Ti2TaCN2 (Imm2)

Ti2TaCN2 was built from Ti2NbCN2 (Imm2; itself made from TiN by substitution) by replacing Nb by Ta.

How was it computed?
Structure relaxed by r2SCAN in a DFT program. Relaxed separately: the hybrid HSE06.

Computing times, on virtual CPUs of a shared Intel Xeon server
Method | k-points | One run
r2SCAN | 12×12×12 | 2.3 min on 2 CPUs
r2SCAN+rVV10 | 12×12×12 | 2.3 min on 1 CPU
HSE03 | 10×10×10 | 1.7 min on 6 CPUs
HSE06 | 10×10×10 | 1.7 min on 6 CPUs
One run is the wall time to compute the 6-atom cell from scratch, at fixed geometry with those k-points, plus any analysis of its bands, orbitals and charges, which differs between methods.

The formation energy's elemental references include diamond-cubic C. The plasma energy is the unscreened one, from the bands' slopes on the Fermi surface, which was sampled on a fine grid of its own, and not on the k-mesh. It is not the plasmon's energy, which is shifted by transitions between bands. Among metals that have been measured, Drude fits to optical data mostly come within 10% of such values for simple and noble metals. They are up to about 40% lower for transition metals and their compounds, and lower still for strongly correlated ones. The mean over directions is a root mean square. Spin-orbit coupling can matter with Ta: in tests on metals with 5d elements, it lowered the plasma energy by 5% typically and 17% at most. The resistivity is only the part that phonons cause in a perfect, ordered crystal, by the Boltzmann equation with harmonic phonons and no thermal expansion. In tests, half of 74 compounds measured 1.1 to 2 times r2SCAN's value, or 1.2 to 2.1 times PBEsol's, in part from their defects. A quarter measured more, carbides often several times as much, and a few about a third less than was computed. Spin-orbit coupling is left out, and can matter with Ta: in tests with Ta, W, Re, Ir and Pt, leaving it out put the resistivity 4 to 36% low. The mean over directions is the inverse of the mean conductivity, and is near a polycrystal's value. HSE06 tends to make a metal's bands too wide and its moments too large, so a GGA is often nearer to measurement.

Where are the atoms?
The crystal is orthorhombic (Imm2). Its primitive cell in fractional coordinates:
a, b, c = 3.064, 4.294, 5.312 Å; α, β, γ = 113.84°, 106.77°, 90°
C 0.3358 0.8358 0.6717
N 0.6663 0.1663 0.3327
N 0.9988 0.4988 0.9976
Ti 0.9906 0.9906 0.9813
Ti 0.3359 0.3359 0.6718
Ta 0.6725 0.6725 0.345

What does the calculation predict?
Property | Method and value
Formation energy (eV/atom) | r2SCAN gives −1.486, HSE06 gives −1.417
Volume per atom (Å³) | r2SCAN gives 10.11, HSE06 gives 9.98
Resistivity from phonons at 300 K (mean over directions), in μΩ cm | r2SCAN gives 19.1
Drude plasma energy (mean over directions), in eV | r2SCAN gives 6.60

It has no band gap in r2SCAN, and the states at the Fermi level are mainly Ti d. It has none in HSE03 or HSE06 either.

What is known of its stability?
At 0 K, r2SCAN finds no imaginary vibration in a supercell of 750 atoms.